Relaxed structures: WTiMo2S8

In WTiMo2S8, one Mo atom in 6 (site 1 of 2) was replaced by Cr or Nb. All runs used one cell of 36 atoms, in which the atoms and the lattice relaxed.

WTiMo2S8 (P3m1), relaxed in HSE06+D3(BJ):
{"group": "P3m1", "cell": {"a": 3.151, "c": 23.688}, "sites": [["Mo", "1b", "1/3", "2/3", 0.1249], ["Mo", "1c", "2/3", "1/3", 0.875], ["S", "1b", "1/3", "2/3", 0.3095], ["S", "1b", "1/3", "2/3", 0.4404], ["S", "1b", "1/3", "2/3", 0.8101], ["S", "1b", "1/3", "2/3", 0.9399], ["S", "1c", "2/3", "1/3", 0.06], ["S", "1c", "2/3", "1/3", 0.1898], ["S", "1c", "2/3", "1/3", 0.5611], ["S", "1c", "2/3", "1/3", 0.6893], ["Ti", "1b", "1/3", "2/3", 0.6252], ["W", "1c", "2/3", "1/3", 0.3749]]}

Cr substituting for Mo (site 1 of 2) in WTiMo2S8 (P3m1), 1 in 6, relaxed in r2SCAN+D3(BJ):
{"group": "P31m", "cell": {"a": 5.532, "c": 24.491}, "sites": [["Cr", "1a", 0, 0, 0.8747], ["Mo", "2b", "1/3", "2/3", 0.8747], ["Mo", "3c", 0, 0.3334, 0.124], ["S", "1a", 0, 0, 0.061], ["S", "1a", 0, 0, 0.1871], ["S", "1a", 0, 0, 0.5637], ["S", "1a", 0, 0, 0.6883], ["S", "2b", "1/3", "2/3", 0.0609], ["S", "2b", "1/3", "2/3", 0.1871], ["S", "2b", "1/3", "2/3", 0.5637], ["S", "2b", "1/3", "2/3", 0.6885], ["S", "3c", 0, 0.3213, 0.8135], ["S", "3c", 0, 0.3214, 0.9359], ["S", "3c", 0, 0.3333, 0.3119], ["S", "3c", 0, 0.3333, 0.4386], ["Ti", "3c", 0, 0.3334, 0.6261], ["W", "1a", 0, 0, 0.3752], ["W", "2b", "1/3", "2/3", 0.3752]]}

Cr substituting for Mo (site 1 of 2) in WTiMo2S8 (P3m1), 1 in 6, relaxed in rVV10:
{"group": "P31m", "cell": {"a": 5.611, "c": 24.624}, "sites": [["Cr", "1a", 0, 0, 0.1253], ["Mo", "2b", "1/3", "2/3", 0.1254], ["Mo", "3c", 0, 0.6666, 0.876], ["S", "1a", 0, 0, 0.3114], ["S", "1a", 0, 0, 0.4367], ["S", "1a", 0, 0, 0.8123], ["S", "1a", 0, 0, 0.9396], ["S", "2b", "1/3", "2/3", 0.3112], ["S", "2b", "1/3", "2/3", 0.4366], ["S", "2b", "1/3", "2/3", 0.8124], ["S", "2b", "1/3", "2/3", 0.9398], ["S", "3c", 0, 0.6667, 0.6886], ["S", "3c", 0, 0.6667, 0.5607], ["S", "3c", 0, 0.6784, 0.0636], ["S", "3c", 0, 0.6784, 0.1872], ["Ti", "3c", 0, 0.6666, 0.3739], ["W", "1a", 0, 0, 0.6247], ["W", "2b", "1/3", "2/3", 0.6247]]}

Cr substituting for Mo (site 1 of 2) in WTiMo2S8 (P3m1), 1 in 6, relaxed in HSE06+D3(BJ):
{"group": "P31m", "cell": {"a": 5.439, "c": 23.656}, "sites": [["Cr", "1a", 0, 0, 0.875], ["Mo", "2b", "1/3", "2/3", 0.875], ["Mo", "3c", 0, 0.3335, 0.1243], ["S", "1a", 0, 0, 0.0594], ["S", "1a", 0, 0, 0.1894], ["S", "1a", 0, 0, 0.5614], ["S", "1a", 0, 0, 0.6899], ["S", "2b", "1/3", "2/3", 0.0591], ["S", "2b", "1/3", "2/3", 0.1894], ["S", "2b", "1/3", "2/3", 0.5615], ["S", "2b", "1/3", "2/3", 0.6902], ["S", "3c", 0, 0.3205, 0.8119], ["S", "3c", 0, 0.3205, 0.9381], ["S", "3c", 0, "1/3", 0.3093], ["S", "3c", 0, 0.3333, 0.4406], ["Ti", "3c", 0, 0.3334, 0.6258], ["W", "1a", 0, 0, 0.3749], ["W", "2b", "1/3", "2/3", 0.3749]]}

Nb substituting for Mo (site 1 of 2) in WTiMo2S8 (P3m1), 1 in 6, relaxed in r2SCAN+D3(BJ):
{"group": "P31m", "cell": {"a": 5.578, "c": 24.39}, "sites": [["Mo", "2b", "1/3", "2/3", 0.8748], ["Mo", "3c", 0, 0.3333, 0.124], ["Nb", "1a", 0, 0, 0.8747], ["S", "1a", 0, 0, 0.061], ["S", "1a", 0, 0, 0.187], ["S", "1a", 0, 0, 0.5636], ["S", "1a", 0, 0, 0.6882], ["S", "2b", "1/3", "2/3", 0.061], ["S", "2b", "1/3", "2/3", 0.187], ["S", "2b", "1/3", "2/3", 0.5636], ["S", "2b", "1/3", "2/3", 0.6882], ["S", "3c", 0, 0.3333, 0.3121], ["S", "3c", 0, 0.3333, 0.4384], ["S", "3c", 0, 0.34, 0.9381], ["S", "3c", 0, 0.3403, 0.8115], ["Ti", "3c", 0, 0.3332, 0.6261], ["W", "1a", 0, 0, 0.3752], ["W", "2b", "1/3", "2/3", 0.3752]]}

Nb substituting for Mo (site 1 of 2) in WTiMo2S8 (P3m1), 1 in 6, relaxed in rVV10:
{"group": "P31m", "cell": {"a": 5.656, "c": 24.556}, "sites": [["Mo", "2b", "1/3", "2/3", 0.1253], ["Mo", "3c", 0, 0.6667, 0.8757], ["Nb", "1a", 0, 0, 0.1254], ["S", "1a", 0, 0, 0.3118], ["S", "1a", 0, 0, 0.4371], ["S", "1a", 0, 0, 0.8122], ["S", "1a", 0, 0, 0.9392], ["S", "2b", "1/3", "2/3", 0.3118], ["S", "2b", "1/3", "2/3", 0.437], ["S", "2b", "1/3", "2/3", 0.8122], ["S", "2b", "1/3", "2/3", 0.9392], ["S", "3c", 0, 0.66, 0.1891], ["S", "3c", 0, 0.6604, 0.0615], ["S", "3c", 0, 0.6667, 0.5609], ["S", "3c", 0, 0.6667, 0.6884], ["Ti", "3c", 0, 0.6668, 0.3742], ["W", "1a", 0, 0, 0.6247], ["W", "2b", "1/3", "2/3", 0.6247]]}

Nb substituting for Mo (site 1 of 2) in WTiMo2S8 (P3m1), 1 in 6, relaxed in HSE06+D3(BJ):
{"group": "P31m", "cell": {"a": 5.487, "c": 23.528}, "sites": [["Mo", "2b", "1/3", "2/3", 0.875], ["Mo", "3c", 0, 0.3333, 0.124], ["Nb", "1a", 0, 0, 0.8748], ["S", "1a", 0, 0, 0.0589], ["S", "1a", 0, 0, 0.189], ["S", "1a", 0, 0, 0.5617], ["S", "1a", 0, 0, 0.6903], ["S", "2b", "1/3", "2/3", 0.0589], ["S", "2b", "1/3", "2/3", 0.189], ["S", "2b", "1/3", "2/3", 0.5618], ["S", "2b", "1/3", "2/3", 0.6903], ["S", "3c", 0, 0.3333, 0.3094], ["S", "3c", 0, 0.3333, 0.4406], ["S", "3c", 0, 0.3401, 0.9403], ["S", "3c", 0, 0.3406, 0.8095], ["Ti", "3c", 0, 0.3332, 0.6262], ["W", "1a", 0, 0, 0.375], ["W", "2b", "1/3", "2/3", 0.375]]}
